Cubic La2NiZn from first principles

La2NiZn was derived from Y2NiZn (Fm-3m) by replacing Y by La.

Method
Our DFT code relaxed the cell in r2SCAN, with our DFT code's soft PAW datasets, plane waves to 500 eV, Gaussian smearing of 0.1 eV. A copy was also relaxed with PBEsol (our DFT code).

Computing times, on virtual CPUs of a shared AMD EPYC server
Method | k-points | One run
r2SCAN (our DFT code) | 10×10×10 | 33 s on 1 CPU
PBEsol (our DFT code) | 10×10×10 | 19 s on 1 CPU
r2SCAN+rVV10 (our DFT code) | 10×10×10 | 20 s on 1 CPU
HSE06 (our DFT code) | 8×8×8 | 40 s on 4 CPUs
HISS (our DFT code) | 8×8×8 | 44 s on 4 CPUs
One run is the wall time to compute the 4-atom cell from scratch, at fixed geometry with those k-points, plus any analysis of its bands, orbitals and charges, which differs between methods.

A machine-learned potential finds that this structure, once disturbed, distorts and gains at least 38 meV per atom. The properties listed below are for a state with no moment on Ni. The plasma energy is the unscreened one, from the bands' slopes on the Fermi surface, which was sampled on a fine grid of its own, and not on the k-mesh. It is not the plasmon's energy, which is shifted by transitions between bands. Among metals that have been measured, Drude fits to optical data mostly come within 10% of such values for simple and noble metals. They are up to about 40% lower for transition metals and their compounds, and lower still for strongly correlated ones. The product ρλ of resistivity and mean free path follows from the Fermi surface alone, which was sampled on a fine grid of its own, and not on the k-mesh. It assumes one mean free path λ for all electrons, and gives neither ρ nor λ by itself. The smaller it is, the less resistivity a thin film's or wire's surfaces add. As a guide to real films it is rough: among metals that have been measured, fits to resistivity against thickness match it for some, and are larger for most, at times tenfold.

Properties
Property | r2SCAN | PBEsol
Formation energy (eV/atom) | −0.211 | −0.185
Volume per atom (Å³) | 24.32 | 23.20
Drude plasma energy (mean over directions), in eV | 4.89 | 5.05
Resistivity times mean free path, ρλ (mean over directions), in 10⁻¹⁶ Ω m² | 11.4 | 10.3

It has no band gap in r2SCAN, and the states at the Fermi level are mainly La d and Ni d. It has none in HSE06 or HISS either. BLYP in the program VASP disagrees on the volume per atom, giving 26.16 Å³.

Stability
At 0 K, PBEsol finds no imaginary vibration at the zone centre, though the machine-learned potential PET-OMat-S finds it unstable, with imaginary vibration in a supercell of 32 atoms (down to 49i cm⁻¹).

Structure
The crystal is cubic (Fm-3m). Its primitive cell in extended XYZ format, in Å:
4
Lattice="0 3.6503 3.6503 3.6503 0 3.6503 3.6503 3.6503 0" pbc="T T T"
Ni 0 0 0
Zn 3.65 3.65 3.65
La 1.825 1.825 1.825
La 5.475 5.475 5.475